Monoclinic Ag2LiAsTe2Se2 from first principles

This crystal was derived from Ag2CuAsSe4 (I-4) by replacing Cu by Li, then replacing 50% of the Se by Te in an ordered pattern.

How was it computed?
r2SCAN: meta-GGA DFT, gave the structure
HSE06: hybrid DFT, relaxed for itself
PBEsol: plane-wave DFT, relaxed for itself

Computing times, on virtual CPUs of a shared AMD EPYC server
Method | k-points | One run
r2SCAN | 6×6×6 | 3.3 min on 1 CPU
PBEsol | 6×6×6 | 2.1 min on 1 CPU
HSE06 | 3×3×3 | 1.9 min on 1 CPU
One run is the wall time to compute the 8-atom cell from scratch, at fixed geometry with those k-points, plus any analysis of its bands, orbitals and charges, which differs between methods. Semilocal runs correct the energies, forces and stresses of HSE06 for a coarse k-mesh, and a single run's time leaves them out.

Spin-orbit coupling is left out of the properties listed below, though the crystal holds Te. The HSE06 k-mesh is coarse, which can put its gap about 0.1 eV off.

Where are the atoms?
The crystal is monoclinic (C2). Its primitive cell in POSCAR format:
Ag2LiAsTe2Se2
1.0
-3.0341 3.094 5.834
3.0341 -3.094 5.834
3.1 3.1598 -5.834
Li As Te Se Ag
1 1 2 2 2
Direct
0.4757 0.4757 0
0.7565 0.2565 0.5
0.3994 0.8798 0.022
0.8578 0.3774 0.978
0.0996 0.1563 0.5024
0.6539 0.5972 0.4976
0.9955 0.9955 0
0.2617 0.7617 0.5

Li has 2 Se at 2.50 and 2 Te at 2.74 Å; Ag has 2 Se at 2.63 to 2.76 and 2 Te at 2.74 to 2.79 Å.

What does the calculation predict?
Band gap (eV): r2SCAN gives 0.28, HSE06 gives 0.90, PBEsol gives 0.00
Formation energy (eV/atom): r2SCAN gives −0.263, HSE06 gives −0.299, PBEsol gives −0.160
Volume per atom (Å³): r2SCAN gives 27.97, HSE06 gives 28.20, PBEsol gives 26.89
Harmonic-mean electron mass (m_e): HSE06 gives 0.424
Harmonic-mean hole mass (m_e): HSE06 gives 0.34

What is known of its stability?
At 0 K, r2SCAN finds a vibration that is very soft or unstable. Its r2SCAN energy of mixing from Ag2LiAsSe4 and Ag2LiAsTe4 in the I-4 structure is +9 meV/atom.